Relaxed structures: SrRuO3

In SrRuO3, every Sr atom was replaced by Ca, Ba or Pb. Each began in the structure of SrRuO3, and the atoms and the lattice relaxed within its symmetry.

PbRuO3 (Imma), spin-polarized, relaxed in PBEsol:
{"group": "Imma", "cell": {"a": 5.543, "b": 7.726, "c": 5.638}, "sites": [["O", "4e", 0, 0.25, 0.4299], ["O", "8g", 0.25, 0.0446, 0.75], ["Pb", "4e", 0, 0.25, 0.9877], ["Ru", "4b", 0, 0, 0.5]]}

BaRuO3 (Cmmm), held on the lattice of SrRuO3, spin-polarized, relaxed in PBEsol:
{"group": "Cmmm", "cell": {"a": 5.483, "b": 5.585, "c": 3.888}, "sites": [["Ba", "2d", 0, 0, 0.5], ["O", "2c", 0, 0.5, 0.5], ["O", "4e", 0.25, 0.25, 0], ["Ru", "2b", 0, 0.5, 0]]}
